Relaxed structures: Bi2SiO5

In Bi2SiO5, a fraction x of the Bi atoms was replaced by Sb. Every composition used one cell of 16 atoms with 4 of these sites, and the atoms and the lattice relaxed.

Bi2SiO5 (Cmc21), relaxed in PBEsol:
{"group": "Cmc2_1", "cell": {"a": 15.17, "b": 5.481, "c": 5.327}, "sites": [["Bi", "8b", 0.1654, 0.2209, 0.0003], ["O", "4a", 0, 0.4695, 0.284], ["O", "8b", 0.0919, 0.1739, 0.58], ["O", "8b", 0.2495, 0.4909, 0.7707], ["Si", "4a", 0, 0.3212, 0.5559]]}

Bi3SbSi2O10 (P1), relaxed in r2SCAN:
16
Lattice="7.7017 -2.7887 -0.0141 7.6647 2.686 0.03 0.0056 0.0432 5.3156" pbc="T T T"
Sb 10.488 1.318 0.065
Si 7.689 -0.965 0.317
O 6.342 -1.854 0.406
O 9.103 -1.7 0.504
O 3.79 -0.125 1.44
O 11.571 -0.073 1.411
O 7.519 0.142 1.546
Bi 10.1 -1.736 2.598
Bi 5.203 -1.551 2.64
Si 7.638 0.985 2.956
O 9.012 1.802 2.972
O 6.251 1.803 3.14
O 3.843 -0.005 4.144
O 7.665 -0.135 4.178
O 11.594 0.053 4.154
Bi 5.163 1.526 5.312

BiSbSiO5 (Cm), relaxed in r2SCAN:
{"group": "Cm", "cell": {"a": 5.39, "b": 15.342, "c": 5.335, "beta": 91.57}, "sites": [["Bi", "4b", 0.2726, 0.334, 0.0093], ["O", "2a", 0.0358, 0.5, 0.712], ["O", "2a", 0.4888, 0, 0.202], ["O", "4b", 0.0422, 0.2383, 0.2262], ["O", "4b", 0.1686, 0.0891, 0.9095], ["O", "4b", 0.3407, 0.4102, 0.4269], ["O", "4b", 0.4717, 0.259, 0.72], ["Sb", "4b", 0.1877, 0.1622, 0.5181], ["Si", "2a", 0.1832, 0.5, 0.4467], ["Si", "2a", 0.3253, 0, 0.9353]]}

Sb2SiO5 (Cmc21), relaxed in PBEsol:
{"group": "Cmc2_1", "cell": {"a": 15.334, "b": 5.265, "c": 5.316}, "sites": [["O", "4a", 0, 0.4673, 0.7896], ["O", "8b", 0.0894, 0.1536, 0.0911], ["O", "8b", 0.2362, 0.0517, 0.7799], ["Sb", "8b", 0.1641, 0.2041, 0.4744], ["Si", "4a", 0, 0.3185, 0.0615]]}

Sb2SiO5 (Cmc21), relaxed in r2SCAN (doubtful: it relaxed to a cell whose proportions differ from the given one's by over 8%):
{"group": "Cmc2_1", "cell": {"a": 16.24, "b": 5.035, "c": 5.335}, "sites": [["O", "4a", 0, 0.4728, 0.7868], ["O", "8b", 0.0829, 0.1319, 0.0828], ["O", "8b", 0.2225, 0.0682, 0.7863], ["Sb", "8b", 0.1601, 0.1979, 0.4815], ["Si", "4a", 0, 0.3092, 0.0541]]}
